Relaxed structures: Ba4Mg4AlGa3

A uniaxial stress strained Ba4Mg4AlGa3 along [110]. Positive strain is tensile. Indices refer to the conventional cell of the ordered crystal (I4mm). On the tetragonal axes of the simpler crystal in which Al and Ga aren't told apart, [110] is of the type <100>. The atoms and the rest of the lattice relaxed, so that the only stress is the imposed one.

Ba4Mg4AlGa3 (I4mm), relaxed in r2SCAN (VASP):
{"group": "I4mm", "cell": {"a": 6.849, "c": 15.81}, "sites": [["Al", "2a", 0, 0, 0.1548], ["Ba", "2a", 0, 0, 0.416], ["Ba", "2a", 0, 0, 0.9197], ["Ba", "4b", 0, 0.5, 0.0805], ["Ga", "2a", 0, 0, 0.6493], ["Ga", "4b", 0, 0.5, 0.348], ["Mg", "8c", 0.2442, 0.2442, 0.7508]]}

Ba4Mg4AlGa3 (I4mm), relaxed in PBEsol (VASP):
{"group": "I4mm", "cell": {"a": 6.745, "c": 15.634}, "sites": [["Al", "2a", 0, 0, 0.1519], ["Ba", "2a", 0, 0, 0.4191], ["Ba", "2a", 0, 0, 0.9223], ["Ba", "4b", 0, 0.5, 0.0774], ["Ga", "2a", 0, 0, 0.6468], ["Ga", "4b", 0, 0.5, 0.3506], ["Mg", "8c", 0.2444, 0.2444, 0.7509]]}

Ba4Mg4AlGa3 (I4mm), -1.5% uniaxial strain along [110], relaxed in r2SCAN (VASP):
{"group": "Fmm2", "cell": {"a": 9.539, "b": 9.668, "c": 16.034}, "sites": [["Al", "4a", 0, 0, 0.8456], ["Ba", "4a", 0, 0, 0.0807], ["Ba", "4a", 0, 0, 0.5849], ["Ba", "8b", 0.25, 0.25, 0.4191], ["Ga", "4a", 0, 0, 0.352], ["Ga", "8b", 0.25, 0.25, 0.1511], ["Mg", "8c", 0, 0.2438, 0.2496], ["Mg", "8d", 0.2433, 0, 0.2486]]}

Ba4Mg4AlGa3 (I4mm), -1.5% uniaxial strain along [110], relaxed in PBEsol (VASP):
{"group": "Fmm2", "cell": {"a": 9.398, "b": 9.565, "c": 15.809}, "sites": [["Al", "4a", 0, 0, 0.8488], ["Ba", "4a", 0, 0, 0.0778], ["Ba", "4a", 0, 0, 0.5808], ["Ba", "8b", 0.25, 0.25, 0.4225], ["Ga", "4a", 0, 0, 0.3538], ["Ga", "8b", 0.25, 0.25, 0.1488], ["Mg", "8c", 0, 0.2446, 0.2505], ["Mg", "8d", 0.2443, 0, 0.2477]]}

Ba4Mg4AlGa3 (I4mm), -0.75% uniaxial strain along [110], relaxed in r2SCAN (VASP):
{"group": "Fmm2", "cell": {"a": 9.611, "b": 9.679, "c": 15.907}, "sites": [["Al", "4a", 0, 0, 0.8454], ["Ba", "4a", 0, 0, 0.0805], ["Ba", "4a", 0, 0, 0.5844], ["Ba", "8b", 0.25, 0.25, 0.4193], ["Ga", "4a", 0, 0, 0.3513], ["Ga", "8b", 0.25, 0.25, 0.1516], ["Mg", "8c", 0, 0.244, 0.2493], ["Mg", "8d", 0.2438, 0, 0.249]]}

Ba4Mg4AlGa3 (I4mm), -0.75% uniaxial strain along [110], relaxed in PBEsol (VASP):
{"group": "Fmm2", "cell": {"a": 9.469, "b": 9.553, "c": 15.711}, "sites": [["Al", "4a", 0, 0, 0.8483], ["Ba", "4a", 0, 0, 0.0778], ["Ba", "4a", 0, 0, 0.5811], ["Ba", "8b", 0.25, 0.25, 0.4226], ["Ga", "4a", 0, 0, 0.3536], ["Ga", "8b", 0.25, 0.25, 0.1491], ["Mg", "8c", 0, 0.2443, 0.2497], ["Mg", "8d", 0.2441, 0, 0.2483]]}

Ba4Mg4AlGa3 (I4mm), +0.75% uniaxial strain along [110], relaxed in r2SCAN (VASP):
{"group": "Fmm2", "cell": {"a": 9.695, "b": 9.757, "c": 15.736}, "sites": [["Al", "4a", 0, 0, 0.6549], ["Ba", "4a", 0, 0, 0.42], ["Ba", "4a", 0, 0, 0.9164], ["Ba", "8b", 0.25, 0.25, 0.0802], ["Ga", "4a", 0, 0, 0.1495], ["Ga", "8b", 0.25, 0.25, 0.3478], ["Mg", "8c", 0, 0.2444, 0.2509], ["Mg", "8d", 0.2442, 0, 0.2507]]}

Ba4Mg4AlGa3 (I4mm), +0.75% uniaxial strain along [110], relaxed in PBEsol (VASP):
{"group": "Fmm2", "cell": {"a": 9.523, "b": 9.613, "c": 15.586}, "sites": [["Al", "4a", 0, 0, 0.6521], ["Ba", "4a", 0, 0, 0.4224], ["Ba", "4a", 0, 0, 0.9193], ["Ba", "8b", 0.25, 0.25, 0.0772], ["Ga", "4a", 0, 0, 0.147], ["Ga", "8b", 0.25, 0.25, 0.3505], ["Mg", "8c", 0, 0.2446, 0.2504], ["Mg", "8d", 0.2444, 0, 0.2515]]}

Ba4Mg4AlGa3 (I4mm), +1.5% uniaxial strain along [110], relaxed in r2SCAN (VASP):
{"group": "Fmm2", "cell": {"a": 9.705, "b": 9.829, "c": 15.661}, "sites": [["Al", "4a", 0, 0, 0.6551], ["Ba", "4a", 0, 0, 0.4202], ["Ba", "4a", 0, 0, 0.9168], ["Ba", "8b", 0.25, 0.25, 0.08], ["Ga", "4a", 0, 0, 0.1497], ["Ga", "8b", 0.25, 0.25, 0.3476], ["Mg", "8c", 0, 0.2445, 0.251], ["Mg", "8d", 0.2441, 0, 0.2505]]}

Ba4Mg4AlGa3 (I4mm), +1.5% uniaxial strain along [110], relaxed in PBEsol (VASP):
{"group": "Fmm2", "cell": {"a": 9.518, "b": 9.684, "c": 15.546}, "sites": [["Al", "4a", 0, 0, 0.6523], ["Ba", "4a", 0, 0, 0.4225], ["Ba", "4a", 0, 0, 0.9193], ["Ba", "8b", 0.25, 0.25, 0.0772], ["Ga", "4a", 0, 0, 0.1471], ["Ga", "8b", 0.25, 0.25, 0.3504], ["Mg", "8c", 0, 0.2447, 0.2501], ["Mg", "8d", 0.2444, 0, 0.2518]]}

Ba4Mg4AlGa3 (I4mm), +1.5% uniaxial strain along [110], other dimensions held, relaxed in r2SCAN (VASP):
{"group": "Fmm2", "cell": {"a": 9.684, "b": 9.829, "c": 15.811}, "sites": [["Al", "4a", 0, 0, 0.655], ["Ba", "4a", 0, 0, 0.4193], ["Ba", "4a", 0, 0, 0.9156], ["Ba", "8b", 0.25, 0.25, 0.081], ["Ga", "4a", 0, 0, 0.1495], ["Ga", "8b", 0.25, 0.25, 0.3478], ["Mg", "8c", 0, 0.2444, 0.251], ["Mg", "8d", 0.2439, 0, 0.2505]]}

Ba4Mg4AlGa3 (I4mm), +1.5% uniaxial strain along [110], other dimensions held, relaxed in PBEsol (VASP):
{"group": "Fmm2", "cell": {"a": 9.541, "b": 9.684, "c": 15.623}, "sites": [["Al", "4a", 0, 0, 0.6524], ["Ba", "4a", 0, 0, 0.4221], ["Ba", "4a", 0, 0, 0.9187], ["Ba", "8b", 0.25, 0.25, 0.0777], ["Ga", "4a", 0, 0, 0.1471], ["Ga", "8b", 0.25, 0.25, 0.3503], ["Mg", "8c", 0, 0.2446, 0.2501], ["Mg", "8d", 0.2442, 0, 0.2517]]}
